Relaxed structures: MgCdS2

The outermost plane of S on both faces of a (11-20) film of MgCdS2 was replaced by Se or Te. The film has 16 atoms in its cell. They relaxed, at the in-plane lattice that an earlier step gave it.

A (11-20) film of MgCdS2, about 8 Å thick ({110} on the underlying cubic axes), relaxed in PBEsol (VASP):
16
Lattice="7.0122 0 0 -2.3564 6.6346 0 0 0 19.0975" pbc="T T F"
S 1.087 4.145 6.26
S 5.861 0.876 6.428
Mg -0.974 3.183 6.961
Cd 1.361 6.47 6.97
Cd 2.241 3.39 8.339
Mg 6.913 0.05 8.432
S 2.196 0.878 8.628
S 4.623 4.23 8.604
S 5.802 0.912 10.493
S 1.018 4.195 10.469
Mg 5.735 3.368 10.666
Cd 3.419 0.072 10.759
Cd 2.539 3.153 12.127
Mg -2.152 6.5 12.136
S 4.683 4.193 12.669
S 2.265 0.828 12.838

A (11-20) film of MgCdS2, about 8 Å thick ({110} on the underlying cubic axes), with Se for the outermost S, relaxed in PBEsol (VASP):
16
Lattice="7.0122 0 0 -2.3564 6.6346 0 0 0 19.5787" pbc="T T F"
Se 1.134 4.119 6.306
Se 5.918 0.831 6.476
Mg -1.026 3.218 7.171
Cd 1.312 6.509 7.194
Cd 2.23 3.397 8.552
Mg 6.924 0.04 8.669
S 2.197 0.884 8.9
S 4.619 4.223 8.87
S 5.797 0.906 10.708
S 1.019 4.202 10.679
Mg 5.746 3.357 10.909
Cd 3.408 0.079 11.027
Cd 2.49 3.191 12.385
Mg -2.204 6.535 12.408
Se 4.74 4.149 13.103
Se 2.312 0.802 13.273

A (11-20) film of MgCdS2, about 8 Å thick ({110} on the underlying cubic axes), with Te for the outermost S, relaxed in PBEsol (VASP):
16
Lattice="7.0122 0 0 -2.3564 6.6346 0 0 0 19.5787" pbc="T T F"
Te 1.192 4.097 6.019
Te 5.995 0.761 6.208
Mg -1.123 3.279 7.108
Cd 1.247 6.562 7.172
Cd 2.217 3.401 8.493
Mg 6.956 0.018 8.681
S 4.612 4.208 8.901
S 2.21 0.894 8.952
S 1.032 4.211 10.627
S 5.791 0.891 10.678
Mg 5.778 3.336 10.898
Cd 3.395 0.083 11.086
Cd 2.425 3.245 12.407
Mg -2.301 6.597 12.47
Te 4.817 4.079 13.37
Te 2.371 0.78 13.559
